Relaxed structures: Cd3ZnSe3Te

Films of Cd3ZnSe3Te with (010) faces were cut to different thicknesses. Each has the bulk's composition, and bare surfaces. Indices refer to the conventional cell of the ordered crystal (Cm). The in-plane lattice was held at the bulk's, and all atoms relaxed.

Cd3ZnSe3Te (Cm), relaxed in HSE06:
{"group": "Cm", "cell": {"a": 16.071, "b": 4.329, "c": 7.531, "beta": 117.82}, "sites": [["Cd", "2a", 0.0066, 0.5, 0.1617], ["Cd", "2a", 0.2386, 0.5, 0.0695], ["Cd", "2a", 0.2556, 0, 0.5926], ["Se", "2a", 0.1763, 0, 0.8396], ["Se", "2a", 0.1924, 0.5, 0.364], ["Se", "2a", 0.4455, 0, 0.7664], ["Te", "2a", 0.4358, 0.5, 0.2817], ["Zn", "2a", 0.0011, 0, 0.6762]]}

Cd3ZnSe3Te (Cm), relaxed in PBEsol:
{"group": "Cm", "cell": {"a": 15.903, "b": 4.278, "c": 7.443, "beta": 117.75}, "sites": [["Cd", "2a", 0.0069, 0.5, 0.1618], ["Cd", "2a", 0.2382, 0.5, 0.0689], ["Cd", "2a", 0.2565, 0, 0.5946], ["Se", "2a", 0.1755, 0, 0.8383], ["Se", "2a", 0.1927, 0.5, 0.3651], ["Se", "2a", 0.446, 0, 0.7661], ["Te", "2a", 0.4354, 0.5, 0.2815], ["Zn", "2a", 0.0006, 0, 0.6755]]}

Cd3ZnSe3Te (Cm), relaxed in r2SCAN:
{"group": "Cm", "cell": {"a": 16.044, "b": 4.315, "c": 7.508, "beta": 117.79}, "sites": [["Cd", "2a", 0.0071, 0.5, 0.1617], ["Cd", "2a", 0.2379, 0.5, 0.069], ["Cd", "2a", 0.2566, 0, 0.5951], ["Se", "2a", 0.1751, 0, 0.8383], ["Se", "2a", 0.1927, 0.5, 0.3656], ["Se", "2a", 0.4462, 0, 0.7658], ["Te", "2a", 0.4353, 0.5, 0.2813], ["Zn", "2a", 0.0008, 0, 0.6749]]}

The (010) surface of Cd3ZnSe3Te (Cm), 4.3 Å film, relaxed in HSE06:
16
Lattice="14.2131 0.003 0 -0.019 7.5314 0 0 0 15.1393" pbc="T T F"
Te 7.956 6.404 6.013
Se 11.783 1.229 6.057
Se 4.596 1.21 6.605
Se 1.019 6.226 6.577
Cd 10.562 6.635 6.913
Zn 6.925 0.954 7.165
Cd 14.045 0.891 7.269
Cd 3.419 6.59 7.497
Cd 10.536 2.826 7.642
Cd 6.929 4.655 7.87
Zn 14.022 4.721 7.975
Cd 3.465 2.868 8.226
Se 11.693 4.977 8.534
Se 8.135 2.462 8.563
Te 0.859 2.637 9.126
Se 4.667 4.993 9.083

The (010) surface of Cd3ZnSe3Te (Cm), 4.3 Å film, relaxed in PBEsol:
16
Lattice="14.0743 0.0001 0 -0.0203 7.4432 0 0 0 15.1393" pbc="T T F"
Se 11.668 1.199 6.043
Te 7.88 6.346 6.016
Se 4.558 1.178 6.585
Se 1.006 6.164 6.563
Cd 10.459 6.544 6.947
Zn 6.86 0.952 7.182
Cd 13.899 0.891 7.287
Cd 3.381 6.5 7.515
Cd 10.428 2.778 7.624
Cd 6.852 4.613 7.852
Zn 13.887 4.674 7.958
Cd 3.432 2.822 8.193
Se 8.054 2.442 8.576
Se 11.585 4.9 8.555
Te 0.853 2.624 9.123
Se 4.62 4.921 9.097

The (010) surface of Cd3ZnSe3Te (Cm), 4.3 Å film, relaxed in r2SCAN:
16
Lattice="14.1943 0.0057 0 -0.0175 7.5072 0 0 0 15.1393" pbc="T T F"
Se 11.769 1.231 6.041
Te 7.945 6.39 6.008
Se 4.602 1.208 6.6
Se 1.016 6.195 6.581
Cd 10.549 6.62 6.923
Zn 6.916 0.949 7.165
Cd 14.019 0.889 7.277
Cd 3.414 6.572 7.507
Cd 10.52 2.821 7.632
Cd 6.913 4.64 7.862
Zn 14.005 4.705 7.974
Cd 3.461 2.863 8.216
Se 11.691 4.964 8.539
Se 8.122 2.445 8.559
Te 0.856 2.633 9.131
Se 4.664 4.982 9.099

The (010) surface of Cd3ZnSe3Te (Cm), 6.4 Å film, relaxed in HSE06:
24
Lattice="14.2131 0.003 0 -0.019 7.5314 0 0 0 17.2785" pbc="T T F"
Te 7.941 6.099 6.181
Se 11.523 1.454 6.306
Se 4.652 1.326 6.376
Se 0.855 6.16 6.466
Cd 13.978 0.927 6.846
Cd 3.35 6.68 6.893
Cd 10.534 6.662 6.874
Zn 6.908 0.793 6.984
Se 7.997 2.271 8.639
Cd 3.852 2.46 8.639
Cd 10.812 2.494 8.639
Te 0.991 2.684 8.639
Cd 7.206 4.905 8.639
Se 4.503 5.054 8.639
Se 11.75 5.092 8.639
Zn 0.11 5.252 8.639
Zn 6.908 0.793 10.295
Cd 13.978 0.927 10.432
Cd 3.35 6.68 10.386
Cd 10.534 6.662 10.405
Se 0.855 6.16 10.812
Se 4.652 1.326 10.903
Se 11.523 1.454 10.972
Te 7.941 6.099 11.097

The (010) surface of Cd3ZnSe3Te (Cm), 6.4 Å film, relaxed in PBEsol:
24
Lattice="14.0743 0.0001 0 -0.0203 7.4432 0 0 0 17.2785" pbc="T T F"
Te 7.866 6.02 6.196
Se 11.403 1.448 6.309
Se 4.622 1.316 6.382
Se 0.838 6.078 6.477
Cd 13.826 0.906 6.906
Cd 3.304 6.622 6.948
Cd 10.429 6.592 6.931
Zn 6.843 0.764 7.033
Se 7.924 2.256 8.639
Cd 3.818 2.4 8.639
Cd 10.696 2.437 8.639
Te 0.994 2.677 8.639
Cd 7.136 4.866 8.639
Se 4.462 4.975 8.639
Se 11.654 5.006 8.639
Zn 0.109 5.212 8.639
Zn 6.843 0.764 10.245
Cd 3.304 6.622 10.331
Cd 10.429 6.592 10.348
Cd 13.826 0.906 10.372
Se 0.838 6.078 10.801
Se 4.622 1.316 10.896
Se 11.403 1.448 10.969
Te 7.866 6.02 11.082

The (010) surface of Cd3ZnSe3Te (Cm), 6.4 Å film, relaxed in r2SCAN:
24
Lattice="14.1943 0.0057 0 -0.0175 7.5072 0 0 0 17.2785" pbc="T T F"
Te 7.932 6.075 6.179
Se 11.5 1.467 6.301
Se 4.667 1.322 6.375
Se 0.848 6.136 6.475
Cd 13.944 0.925 6.874
Cd 3.337 6.675 6.916
Cd 10.517 6.655 6.898
Zn 6.899 0.769 7.008
Se 7.985 2.25 8.639
Cd 3.862 2.442 8.639
Cd 10.792 2.488 8.639
Te 1.002 2.689 8.639
Cd 7.202 4.888 8.639
Se 4.503 5.034 8.639
Se 11.753 5.076 8.639
Zn 0.114 5.242 8.639
Zn 6.899 0.769 10.271
Cd 13.944 0.925 10.404
Cd 3.337 6.675 10.363
Cd 10.517 6.655 10.381
Se 0.848 6.136 10.804
Se 4.667 1.322 10.904
Se 11.5 1.467 10.978
Te 7.932 6.075 11.1

The (010) surface of Cd3ZnSe3Te (Cm), 8.6 Å film, relaxed in HSE06:
32
Lattice="14.2131 0.003 0 -0.019 7.5314 0 0 0 19.4178" pbc="T T F"
Te 7.917 6.24 6.063
Se 11.524 1.378 6.181
Se 4.629 1.296 6.42
Se 0.864 6.131 6.513
Cd 13.918 0.856 6.934
Cd 10.497 6.646 6.919
Zn 6.891 0.849 7.084
Cd 3.312 6.698 7.089
Cd 10.736 2.512 8.41
Cd 7.141 4.947 8.41
Cd 3.771 2.5 8.576
Se 11.73 5.035 8.59
Zn 0.056 5.139 8.591
Se 7.984 2.39 8.651
Te 0.941 2.603 8.696
Se 4.486 5.053 8.766
Se 11.602 1.289 10.652
Te 8.038 6.37 10.722
Se 4.632 1.268 10.828
Zn 7.173 1.375 10.827
Se 0.868 6.154 10.767
Cd 10.868 6.267 10.842
Cd 0.044 1.18 11.007
Cd 3.62 6.277 11.008
Cd 10.428 2.934 12.329
Zn 13.988 4.616 12.334
Cd 3.4 2.879 12.499
Cd 6.802 4.62 12.484
Se 7.98 2.367 12.905
Se 11.726 5.063 12.998
Se 4.408 5.142 13.236
Te 0.82 2.473 13.355

The (010) surface of Cd3ZnSe3Te (Cm), 8.6 Å film, relaxed in PBEsol:
32
Lattice="14.0743 0.0001 0 -0.0203 7.4432 0 0 0 19.4178" pbc="T T F"
Te 7.845 6.164 6.09
Se 11.402 1.37 6.197
Se 4.595 1.284 6.436
Se 0.848 6.052 6.545
Cd 13.759 0.834 7.002
Cd 10.39 6.579 6.991
Zn 6.823 0.82 7.134
Cd 3.265 6.642 7.157
Cd 10.622 2.464 8.426
Cd 7.076 4.904 8.429
Cd 3.739 2.448 8.593
Se 11.63 4.956 8.607
Zn 0.06 5.092 8.616
Se 7.907 2.368 8.662
Te 0.939 2.588 8.709
Se 4.446 4.981 8.78
Se 11.493 1.259 10.638
Te 7.966 6.31 10.709
Se 4.603 1.234 10.811
Zn 7.107 1.371 10.802
Se 0.859 6.089 10.756
Cd 10.766 6.169 10.825
Cd 0.049 1.182 10.989
Cd 3.575 6.186 10.992
Cd 10.313 2.921 12.26
Zn 13.85 4.542 12.284
Cd 3.363 2.857 12.427
Cd 6.712 4.556 12.416
Se 7.895 2.33 12.873
Se 11.622 5.006 12.981
Se 4.355 5.092 13.221
Te 0.818 2.443 13.328

The (010) surface of Cd3ZnSe3Te (Cm), 8.6 Å film, relaxed in r2SCAN:
32
Lattice="14.1943 0.0057 0 -0.0175 7.5072 0 0 0 19.4178" pbc="T T F"
Te 7.908 6.223 6.062
Se 11.5 1.386 6.174
Se 4.64 1.295 6.421
Se 0.859 6.104 6.537
Cd 13.876 0.845 6.968
Cd 10.478 6.639 6.95
Zn 6.881 0.832 7.101
Cd 3.299 6.698 7.124
Cd 10.712 2.505 8.408
Cd 7.137 4.938 8.415
Se 7.967 2.376 8.65
Cd 3.781 2.486 8.581
Se 11.732 5.015 8.591
Zn 0.062 5.121 8.606
Te 0.951 2.6 8.695
Se 4.485 5.038 8.778
Se 11.591 1.287 10.64
Te 8.04 6.356 10.722
Se 4.644 1.259 10.826
Zn 7.168 1.37 10.812
Se 0.861 6.127 10.768
Cd 10.869 6.242 10.836
Cd 0.048 1.182 11.003
Cd 3.606 6.256 11.01
Cd 10.405 2.947 12.294
Zn 13.969 4.589 12.317
Cd 6.77 4.596 12.449
Cd 3.39 2.883 12.467
Se 7.965 2.353 12.881
Se 11.729 5.051 12.997
Se 4.394 5.136 13.244
Te 0.819 2.466 13.356

The (010) surface of Cd3ZnSe3Te (Cm), 10.7 Å film, relaxed in HSE06:
40
Lattice="14.2131 0.003 0 -0.019 7.5314 0 0 0 21.5571" pbc="T T F"
Te 7.909 6.18 6.091
Se 11.441 1.41 6.258
Se 4.647 1.312 6.378
Se 0.816 6.168 6.511
Cd 13.868 0.894 6.863
Cd 10.474 6.64 6.942
Cd 3.284 6.731 6.974
Zn 6.884 0.804 7.076
Cd 10.708 2.501 8.539
Te 0.951 2.674 8.539
Cd 7.133 4.899 8.454
Cd 3.778 2.481 8.563
Se 4.469 5.04 8.606
Se 11.73 5.027 8.597
Zn 0.046 5.194 8.63
Se 7.964 2.338 8.675
Se 4.629 1.234 10.779
Cd 0.035 1.255 10.779
Zn 7.135 1.265 10.779
Se 11.576 1.31 10.779
Se 0.853 6.236 10.779
Cd 3.584 6.261 10.779
Te 8.024 6.269 10.779
Cd 10.847 6.269 10.779
Se 7.964 2.338 12.882
Zn 0.046 5.194 12.927
Cd 3.778 2.481 12.994
Cd 10.708 2.501 13.018
Te 0.951 2.674 13.018
Se 4.469 5.04 12.951
Se 11.73 5.027 12.96
Cd 7.133 4.899 13.103
Zn 6.884 0.804 14.481
Cd 10.474 6.64 14.615
Cd 3.284 6.731 14.583
Cd 13.868 0.894 14.694
Se 0.816 6.168 15.046
Se 4.647 1.312 15.179
Se 11.441 1.41 15.299
Te 7.909 6.18 15.466

The (010) surface of Cd3ZnSe3Te (Cm), 10.7 Å film, relaxed in PBEsol:
40
Lattice="14.0743 0.0001 0 -0.0203 7.4432 0 0 0 21.5571" pbc="T T F"
Te 7.835 6.103 6.132
Se 11.312 1.403 6.287
Se 4.618 1.305 6.408
Se 0.799 6.09 6.557
Cd 13.705 0.872 6.95
Cd 10.365 6.571 7.03
Zn 6.819 0.774 7.144
Cd 3.236 6.684 7.057
Cd 7.063 4.851 8.481
Cd 3.744 2.432 8.59
Cd 10.591 2.456 8.566
Te 0.95 2.66 8.562
Se 11.631 4.947 8.626
Se 4.425 4.97 8.627
Se 7.884 2.313 8.706
Zn 0.048 5.146 8.664
Cd 0.045 1.25 10.779
Se 4.596 1.207 10.779
Zn 7.071 1.245 10.779
Se 11.471 1.289 10.779
Se 0.846 6.166 10.779
Cd 3.545 6.179 10.779
Te 7.953 6.198 10.779
Cd 10.749 6.186 10.779
Se 7.884 2.313 12.851
Se 11.631 4.947 12.932
Se 4.425 4.97 12.93
Zn 0.048 5.146 12.893
Cd 3.744 2.432 12.967
Cd 10.591 2.456 12.991
Te 0.95 2.66 12.996
Cd 7.063 4.851 13.076
Zn 6.819 0.774 14.414
Cd 10.365 6.571 14.527
Cd 3.236 6.684 14.5
Cd 13.705 0.872 14.607
Se 0.799 6.09 15
Se 4.618 1.305 15.149
Se 11.312 1.403 15.27
Te 7.835 6.103 15.425

The (010) surface of Cd3ZnSe3Te (Cm), 10.7 Å film, relaxed in r2SCAN:
40
Lattice="14.1943 0.0057 0 -0.0175 7.5072 0 0 0 21.5571" pbc="T T F"
Te 7.899 6.159 6.095
Se 11.409 1.421 6.259
Se 4.664 1.315 6.383
Se 0.809 6.148 6.535
Cd 13.822 0.889 6.903
Cd 10.453 6.632 6.979
Cd 3.27 6.738 7.007
Zn 6.876 0.783 7.102
Cd 10.683 2.497 8.547
Te 0.96 2.675 8.54
Cd 7.126 4.879 8.458
Cd 3.786 2.468 8.572
Se 4.466 5.026 8.609
Se 11.734 5.009 8.601
Zn 0.052 5.179 8.642
Se 7.947 2.316 8.687
Se 4.638 1.221 10.779
Zn 7.128 1.246 10.779
Cd 0.043 1.259 10.779
Se 11.566 1.312 10.779
Se 0.846 6.212 10.779
Cd 3.57 6.236 10.779
Te 8.026 6.244 10.779
Cd 10.849 6.249 10.779
Se 7.947 2.316 12.87
Se 4.466 5.026 12.948
Zn 0.052 5.179 12.915
Cd 3.786 2.468 12.985
Cd 10.683 2.497 13.01
Te 0.96 2.675 13.017
Se 11.734 5.009 12.956
Cd 7.126 4.879 13.099
Zn 6.876 0.783 14.455
Cd 3.27 6.738 14.55
Cd 10.453 6.632 14.578
Cd 13.822 0.889 14.654
Se 0.809 6.148 15.022
Se 4.664 1.315 15.174
Se 11.409 1.421 15.298
Te 7.899 6.159 15.462
